Orthorhombic Au2GeTe3 from first principles

This crystal was built from Cu2GeTe3 (Imm2) by replacing Cu by Au.

Structure relaxed by r2SCAN in the program VASP. Relaxed separately: PBEsol (VASP) and the machine-learned potential PET-OMat-S.

Computing times, on virtual CPUs of a shared Intel Xeon server
Method | k-points | One run
r2SCAN (VASP) | 7×7×7 | not given
r2SCAN (GPAW) | 7×7×7 | 4.9 min on 6 CPUs
PBEsol (VASP) | 7×7×7 | not given
HLE17 (VASP) | 7×7×7 | not given
HSE06 (VASP) | 4×4×4 | not given
PET-OMat-S | n/a | under 1 s on 1 CPU
One run is the wall time to compute the 6-atom cell from scratch, at fixed geometry with those k-points, plus any analysis of its bands, orbitals and charges, which differs between methods.

The density of states is a broadened average over interpolated bands, and can be 20% or more from the value at the Fermi level itself.

Property | r2SCAN | PBEsol | PET-OMat-S
Formation energy (eV/atom) | −0.037 | 0.005 | −0.067
Volume per atom (Å³) | 30.44 | 29.84 | 31.36
Bulk modulus (GPa) | n/a | n/a | 47
Density of states at E_F (states/eV per atom) | 0.21 | 0.25 | n/a

It has no band gap in r2SCAN, and the states at the Fermi level are mainly Te p and Au d. Local-orbital LDA in the program SIESTA disagrees on the formation energy, giving 0.179 eV/atom.

At 0 K, PET-OMat-S finds no imaginary vibration in a supercell of 48 atoms.

The crystal is orthorhombic (Imm2). Its primitive cell in POSCAR format:
Au2GeTe3
1.0
-4.5038 0 0
0 0 -6.1816
2.2519 -6.5603 -3.0908
Au Ge Te
2 1 3
Direct
0.3354 0.6626 0.6708
0.6646 0.3333 0.3292
0 0.0236 0
0.5 0.7702 0
0.1671 0.0915 0.3343
0.8329 0.4257 0.6657